Relaxed structures: Ti4Pt4Ge3Si

One point defect at a time was put into Ti4Pt4Ge3Si: Ti vacancy (site 1 of 3); Ti vacancy (site 2 of 3); Ge vacancy (site 2 of 2). The perfect cell has 24 atoms. Its lattice was held, and the atoms relaxed.

Ti4Pt4Ge3Si (Amm2), relaxed in PBEsol (Quantum ESPRESSO):
{"group": "Amm2", "cell": {"a": 4.167, "b": 8.338, "c": 11.792}, "sites": [["Ge", "2b", 0.5, 0, 0.2495], ["Ge", "4d", 0, 0.2492, 0], ["Pt", "2a", 0, 0, 0.3752], ["Pt", "2a", 0, 0, 0.8713], ["Pt", "4e", 0.5, 0.2459, 0.6269], ["Si", "2b", 0.5, 0, 0.7502], ["Ti", "2b", 0.5, 0, 0.5002], ["Ti", "2b", 0.5, 0, 0.9997], ["Ti", "4d", 0, 0.2495, 0.75]]}

A neutral Ti vacancy (site 1 of 3) in Ti4Pt4Ge3Si (Amm2), 24-atom cell, relaxed in PBEsol (Quantum ESPRESSO):
23
Lattice="8.3339 0 0 4.167 -4.1688 -5.896 -4.167 4.1688 -5.896" pbc="T T T"
Ge 2.074 0.006 -8.85
Ge 6.26 0.006 -8.85
Ti 4.167 2.088 -8.803
Pt 4.167 0.002 -7.365
Pt 8.334 -0.014 -7.363
Ge 4.167 -2.094 -5.879
Ge 8.334 -2.096 -5.894
Ti 2.111 0.023 -5.89
Ti 6.223 0.023 -5.89
Ge 0 2.089 -5.913
Ge 4.167 2.093 -5.895
Ti -2.105 4.141 -5.903
Ti 2.105 4.141 -5.903
Pt 2.092 -2.04 -4.381
Pt 6.242 -2.04 -4.381
Pt 2.084 2.056 -4.406
Pt 6.249 2.056 -4.406
Ti 4.167 2.071 -2.987
Si 2.072 0.009 -2.946
Si 6.262 0.009 -2.946
Ti 0 2.083 -2.947
Pt 4.167 -0.029 -1.559
Pt 0 0 -1.509

A neutral Ti vacancy (site 2 of 3) in Ti4Pt4Ge3Si (Amm2), 24-atom cell, relaxed in PBEsol (Quantum ESPRESSO):
23
Lattice="8.3339 0 0 4.167 -4.1688 -5.896 -4.167 4.1688 -5.896" pbc="T T T"
Ge 6.25 0 -8.856
Ge 2.083 0 -8.847
Pt 4.169 0 -7.374
Pt 8.332 0 -7.374
Ge 4.16 -2.084 -5.897
Ge 8.341 -2.084 -5.897
Ti 6.25 0 -5.858
Ge 0.007 2.084 -5.897
Ge 4.16 2.084 -5.897
Pt 2.083 -2.015 -4.402
Pt 6.25 -2.045 -4.398
Pt 2.083 2.015 -4.402
Pt 6.25 2.045 -4.398
Ti 4.193 -2.05 -2.951
Ti 8.308 -2.05 -2.951
Ti -0.026 2.05 -2.951
Ti 4.193 2.05 -2.951
Si 2.083 0 -2.922
Si 6.25 0 -2.944
Pt 4.177 0 -1.515
Pt 8.324 0 -1.515
Ti 2.083 0 -0.001
Ti 6.25 0 -0.038

A neutral Ge vacancy (site 2 of 2) in Ti4Pt4Ge3Si (Amm2), 24-atom cell, relaxed in PBEsol (Quantum ESPRESSO):
23
Lattice="8.3339 0 0 4.167 -4.1688 -5.896 -4.167 4.1688 -5.896" pbc="T T T"
Ti 2.083 0 -11.776
Ge 6.25 0 -8.887
Pt 4.183 0 -7.36
Pt 8.318 0 -7.36
Ge 4.146 -2.111 -5.896
Ge 8.355 -2.111 -5.896
Ti 2.083 0 -5.895
Ti 6.25 0 -5.916
Ge 0.021 2.111 -5.896
Ge 4.146 2.111 -5.896
Pt 2.083 -2.04 -4.393
Pt 6.25 -2.01 -4.416
Pt 2.084 2.04 -4.393
Pt 6.25 2.01 -4.416
Ti 4.172 -2.077 -2.949
Ti 8.329 -2.077 -2.949
Si 2.083 0 -2.938
Si 6.25 0 -2.906
Ti -0.005 2.077 -2.949
Ti 4.172 2.077 -2.949
Pt 0.007 0 -1.518
Pt 4.16 0 -1.518
Ti 6.25 0 0
